Relaxed structures: PbSbAsO6

Films of PbSbAsO6 with (11-20) faces were cut to different thicknesses. Each has the bulk's composition, and bare surfaces. The in-plane lattice was held at the bulk's, and all atoms relaxed.

The (11-20) surface of PbSbAsO6 (P312), 5.1 Å film, relaxed in PBEsol (VASP):
18
Lattice="5.41 0 0 0 8.8981 0 0 0 17.6794" pbc="T T F"
O 0.815 2.562 6.767
Pb 4.943 4.478 6.798
O 0.718 6.501 7.072
O 2.725 8.751 7.242
Sb 1.788 1.465 7.919
O 3.448 2.661 7.916
O 3.275 6.265 7.857
As 1.788 7.405 7.991
O 0.592 8.851 8.543
O 4.818 4.402 9.137
As 3.622 2.956 9.688
O 2.135 1.816 9.823
Sb 3.622 5.915 9.761
O 1.962 7.11 9.763
O 2.685 4.302 10.437
O 4.692 2.052 10.607
Pb 0.467 0.029 10.881
O 4.595 7.011 10.912

The (11-20) surface of PbSbAsO6 (P312), 7.7 Å film, relaxed in PBEsol (VASP):
27
Lattice="5.41 0 0 0 8.8981 0 0 0 20.248" pbc="T T F"
O 2.064 2.784 6.344
O 2.441 6.243 6.436
O 1.683 8.77 6.909
Pb 0.937 4.599 7.095
Sb 2.636 1.471 7.573
As 2.735 7.437 7.618
O 3.936 8.833 7.9
O 3.924 6.378 8.629
O 3.801 2.708 8.657
O 1.599 7.195 9.002
O 1.604 1.642 9.242
O 1.731 4.331 9.348
As 2.705 2.887 10.124
Sb 2.705 5.912 10.124
Pb 0 8.789 10.124
O 3.679 4.331 10.9
O 3.806 1.642 11.006
O 3.811 7.195 11.246
O 1.609 2.708 11.591
O 1.485 6.378 11.619
O 1.474 8.833 12.348
As 2.675 7.437 12.63
Sb 2.774 1.471 12.675
Pb 4.473 4.599 13.153
O 3.727 8.77 13.339
O 2.969 6.243 13.812
O 3.346 2.784 13.904

The (11-20) surface of PbSbAsO6 (P312), 10.3 Å film, relaxed in PBEsol (VASP):
36
Lattice="5.41 0 0 0 8.8981 0 0 0 22.8167" pbc="T T F"
O 1.959 2.794 6.369
O 2.297 6.258 6.505
O 1.468 8.772 7.128
Pb 0.829 4.597 7.208
Sb 2.548 1.475 7.576
As 2.635 7.447 7.671
O 3.856 8.835 7.722
O 3.862 2.612 8.613
O 3.963 6.464 8.602
O 1.626 7.159 9.144
O 1.62 1.714 9.291
O 1.858 4.365 9.339
Pb 5.333 8.837 9.95
As 2.824 2.92 10.1
Sb 2.864 5.909 10.161
O 3.897 4.306 10.77
O 3.754 1.632 11.062
O 3.744 7.335 11.252
O 1.666 2.886 11.565
O 1.656 6.081 11.755
O 1.513 8.755 12.047
Sb 2.546 1.46 12.656
As 2.586 7.37 12.716
Pb 0.077 4.388 12.866
O 3.79 6.163 13.526
O 3.552 8.814 13.477
O 3.784 2.71 13.673
O 1.447 2.015 14.215
O 1.548 7.061 14.203
As 2.775 2.998 15.146
O 1.554 4.386 15.095
Sb 2.862 5.924 15.241
Pb 4.581 0.148 15.609
O 3.941 4.323 15.689
O 3.112 1.809 16.311
O 3.451 7.243 16.448
